Relaxed structures: GaTaO4

Films of GaTaO4 were cut with (100) or (110) faces. Each has the bulk's composition, and bare surfaces. Indices refer to the conventional cell of the ordered crystal (I41md). On the tetragonal axes of the simpler crystal in which Ga and Ta aren't told apart, (100) is of the type {110} and (110) is of the type {100}. The in-plane lattice was held at the bulk's, and all atoms relaxed.

GaTaO4 (I41md), relaxed in HSE06:
{"group": "I4_1md", "cell": {"a": 6.559, "c": 6.046}, "sites": [["Ga", "4a", 0, 0, 0.2493], ["O", "8b", 0, 0.3, 0.2418], ["O", "8b", 0, 0.3044, 0.7488], ["Ta", "4a", 0, 0, 0.7595]]}

GaTaO4 (I41md), relaxed in r2SCAN+D3(BJ)-ATM:
{"group": "I4_1md", "cell": {"a": 6.548, "c": 6.044}, "sites": [["Ga", "4a", 0, 0, 0.2493], ["O", "8b", 0, 0.2993, 0.2426], ["O", "8b", 0, 0.3044, 0.748], ["Ta", "4a", 0, 0, 0.7595]]}

The (100) surface of GaTaO4 (I41md), 9.8 Å film, relaxed in HSE06:
36
Lattice="6.56 0 0 0 6.0492 0 0 0 22.2071" pbc="T T F"
O 3.28 3.048 6.548
O 3.28 0.019 6.6
O 1.205 4.545 7.636
Ta 3.28 4.536 7.603
O 5.355 4.545 7.636
O 1.225 1.55 7.655
O 5.335 1.55 7.655
Ga 3.28 1.543 7.756
Ga 0 0.022 7.88
Ta 0 2.998 7.98
O 3.28 0.044 9.147
O 3.28 3.084 9.144
O 0 0.012 9.776
O 0 3.014 9.831
Ta 0 1.363 11.104
O 1.945 1.508 11.104
O 4.615 1.508 11.104
Ga 3.28 3.009 11.104
Ga 0 4.541 11.104
O 1.916 4.589 11.104
O 4.644 4.589 11.104
Ta 3.28 5.951 11.104
O 0 0.012 12.431
O 0 3.014 12.376
O 3.28 0.044 13.06
O 3.28 3.084 13.063
Ta 0 2.998 14.227
Ga 0 0.022 14.327
Ga 3.28 1.543 14.452
O 1.225 1.55 14.553
O 5.335 1.55 14.553
O 1.205 4.545 14.571
Ta 3.28 4.536 14.604
O 5.355 4.545 14.571
O 3.28 0.019 15.607
O 3.28 3.048 15.659

The (100) surface of GaTaO4 (I41md), 9.8 Å film, relaxed in PBEsol:
36
Lattice="6.5645 0 0 0 6.0511 0 0 0 22.2071" pbc="T T F"
O 3.282 3.042 6.537
O 3.282 0.016 6.583
O 1.233 1.551 7.643
O 5.332 1.551 7.643
O 1.208 4.544 7.625
Ta 3.282 4.536 7.6
O 5.356 4.544 7.625
Ga 3.282 1.538 7.751
Ga 0 0.022 7.867
Ta 0 3.001 7.982
O 3.282 0.046 9.141
O 3.282 3.095 9.149
O 0 0.012 9.765
O 0 3.013 9.837
Ta 0 1.357 11.104
O 1.949 1.51 11.104
O 4.615 1.51 11.104
Ga 3.282 3.012 11.104
Ga 0 4.542 11.104
O 1.911 4.597 11.104
O 4.653 4.597 11.104
Ta 3.282 5.957 11.104
O 0 0.012 12.443
O 0 3.013 12.37
O 3.282 0.046 13.067
O 3.282 3.095 13.058
Ta 0 3.001 14.225
Ga 0 0.022 14.341
Ga 3.282 1.538 14.456
O 1.233 1.551 14.564
O 5.332 1.551 14.564
O 1.208 4.544 14.582
Ta 3.282 4.536 14.608
O 5.356 4.544 14.582
O 3.282 0.016 15.624
O 3.282 3.042 15.67

The (100) surface of GaTaO4 (I41md), 9.8 Å film, relaxed in r2SCAN:
36
Lattice="6.5562 0 0 0 6.0499 0 0 0 22.2071" pbc="T T F"
O 3.278 3.043 6.542
O 3.278 0.023 6.589
O 1.206 4.55 7.635
Ta 3.278 4.537 7.596
O 5.35 4.55 7.635
O 1.231 1.547 7.657
O 5.325 1.547 7.657
Ga 3.278 1.541 7.758
Ga 0 0.022 7.879
Ta 0 2.999 7.981
O 3.278 0.05 9.144
O 3.278 3.083 9.146
O 0 0.006 9.773
O 0 3.018 9.833
Ta 0 1.361 11.104
O 1.945 1.513 11.104
O 4.611 1.513 11.104
Ga 3.278 3.009 11.104
Ga 0 4.539 11.104
O 1.913 4.586 11.104
O 4.643 4.586 11.104
Ta 3.278 5.95 11.104
O 0 0.006 12.434
O 0 3.018 12.374
O 3.278 0.05 13.063
O 3.278 3.083 13.061
Ta 0 2.999 14.226
Ga 0 0.022 14.329
Ga 3.278 1.541 14.449
O 1.231 1.547 14.55
O 5.325 1.547 14.55
O 1.206 4.55 14.572
Ta 3.278 4.537 14.612
O 5.35 4.55 14.572
O 3.278 0.023 15.618
O 3.278 3.043 15.665

The (100) surface of GaTaO4 (I41md), 9.8 Å film, relaxed in r2SCAN+D3(BJ)-ATM:
36
Lattice="6.5498 0 0 0 6.0406 0 0 0 22.2071" pbc="T T F"
O 3.275 3.038 6.544
O 3.275 0.024 6.591
O 1.205 4.544 7.639
Ta 3.275 4.531 7.598
O 5.344 4.544 7.639
O 1.231 1.544 7.661
O 5.319 1.544 7.661
Ga 3.275 1.54 7.764
Ga 0 0.023 7.882
Ta 0 2.995 7.984
O 3.275 0.05 9.146
O 3.275 3.077 9.148
O 0 0.004 9.774
O 0 3.014 9.835
Ta 0 1.358 11.104
O 1.944 1.511 11.104
O 4.606 1.511 11.104
Ga 3.275 3.005 11.104
Ga 0 4.532 11.104
O 1.911 4.577 11.104
O 4.639 4.577 11.104
Ta 3.275 5.941 11.104
O 0 0.004 12.433
O 0 3.014 12.372
O 3.275 0.05 13.062
O 3.275 3.077 13.059
Ta 0 2.995 14.223
Ga 0 0.023 14.325
Ga 3.275 1.54 14.443
O 1.231 1.544 14.546
O 5.319 1.544 14.546
O 1.205 4.544 14.568
Ta 3.275 4.531 14.609
O 5.344 4.544 14.568
O 3.275 0.024 15.616
O 3.275 3.038 15.663

The (110) surface of GaTaO4 (I41md), 11.6 Å film, relaxed in HSE06:
30
Lattice="5.5376 0.0009 0 -2.2344 5.0668 0 0 0 24.1522" pbc="T T F"
O 1.056 4.756 6.443
O -0.676 2.275 6.47
Ta 3.693 1.192 7.421
Ga -0.25 3.82 7.496
O 1.878 0.637 8.243
O 3.521 3.139 8.295
O 4.729 0.526 8.841
O 0.842 3.122 8.889
Ga 0.839 1.263 9.714
Ta 2.452 3.712 9.782
O -1.484 4.577 10.649
O 2.454 2.043 10.676
O -0.311 2.06 11.15
O 1.291 4.582 11.184
Ga 3.594 1.266 12.076
Ta -0.323 3.752 12.076
O 2.02 0.497 12.968
O 3.662 3.081 13.002
O 4.765 0.537 13.476
O 0.9 3.023 13.503
Ta 0.754 1.208 14.37
Ga 2.468 3.811 14.438
O 2.459 2.007 15.311
O -1.37 4.563 15.263
O -0.201 1.955 15.858
O 1.476 4.509 15.909
Ta 3.486 1.327 16.731
Ga -0.29 3.846 16.656
O 2.273 0.352 17.709
O 4.006 2.833 17.682

The (110) surface of GaTaO4 (I41md), 11.6 Å film, relaxed in PBEsol:
30
Lattice="5.5408 0 0 -2.2365 5.0693 0 0 0 24.1522" pbc="T T F"
O 1.053 4.751 6.436
O -0.667 2.267 6.464
Ta 3.694 1.191 7.419
Ga -0.264 3.826 7.493
O 1.865 0.653 8.23
O 3.51 3.149 8.27
O 4.721 0.528 8.849
O 0.832 3.136 8.892
Ga 0.835 1.265 9.712
Ta 2.452 3.711 9.78
O -1.479 4.574 10.638
O 2.468 2.036 10.674
O -0.298 2.057 11.149
O 1.298 4.58 11.192
Ga 3.596 1.267 12.076
Ta -0.321 3.757 12.076
O 2.014 0.502 12.961
O 3.655 3.092 13.003
O 4.755 0.545 13.479
O 0.894 3.028 13.515
Ta 0.753 1.207 14.372
Ga 2.472 3.809 14.44
O 2.466 1.998 15.303
O -1.355 4.562 15.26
O -0.188 1.948 15.882
O 1.497 4.505 15.922
Ta 3.487 1.326 16.734
Ga -0.282 3.837 16.66
O 2.27 0.346 17.717
O 3.996 2.839 17.688

The (110) surface of GaTaO4 (I41md), 11.6 Å film, relaxed in r2SCAN:
30
Lattice="5.5355 0.0027 0 -2.2319 5.0656 0 0 0 24.1522" pbc="T T F"
O 1.063 4.742 6.444
O -0.657 2.264 6.469
Ta 3.693 1.191 7.415
Ga -0.256 3.821 7.497
O 1.868 0.641 8.238
O 3.516 3.154 8.277
O 4.72 0.537 8.85
O 0.833 3.124 8.893
Ga 0.835 1.264 9.713
Ta 2.452 3.711 9.78
O -1.474 4.575 10.64
O 2.461 2.036 10.67
O -0.304 2.053 11.153
O 1.301 4.583 11.189
Ga 3.593 1.268 12.076
Ta -0.32 3.754 12.076
O 2.016 0.506 12.963
O 3.652 3.085 12.999
O 4.753 0.542 13.482
O 0.897 3.03 13.512
Ta 0.753 1.207 14.372
Ga 2.471 3.808 14.439
O 2.47 2.003 15.302
O -1.362 4.555 15.259
O -0.186 1.956 15.875
O 1.485 4.502 15.914
Ta 3.483 1.328 16.737
Ga -0.285 3.839 16.655
O 2.258 0.352 17.709
O 3.989 2.847 17.683

The (110) surface of GaTaO4 (I41md), 11.6 Å film, relaxed in r2SCAN+D3(BJ)-ATM:
30
Lattice="5.5292 0.0013 0 -2.2307 5.0592 0 0 0 24.1522" pbc="T T F"
O -0.653 2.261 6.475
O 1.064 4.732 6.45
Ta 3.689 1.189 7.42
Ga -0.258 3.817 7.504
O 1.864 0.641 8.241
O 3.509 3.151 8.278
O 4.712 0.537 8.858
O 0.828 3.12 8.9
Ga 0.833 1.262 9.717
Ta 2.448 3.705 9.783
O -1.471 4.569 10.641
O 2.458 2.03 10.671
O -0.303 2.047 11.156
O 1.3 4.576 11.192
Ga 3.59 1.266 12.076
Ta -0.32 3.749 12.076
O 2.013 0.506 12.96
O 3.645 3.079 12.996
O 4.745 0.539 13.481
O 0.894 3.027 13.511
Ta 0.753 1.205 14.369
Ga 2.468 3.802 14.435
O 2.47 1.999 15.295
O -1.359 4.546 15.252
O -0.183 1.952 15.875
O 1.483 4.494 15.911
Ga -0.284 3.833 16.649
Ta 3.479 1.326 16.732
O 2.251 0.353 17.702
O 3.981 2.845 17.677
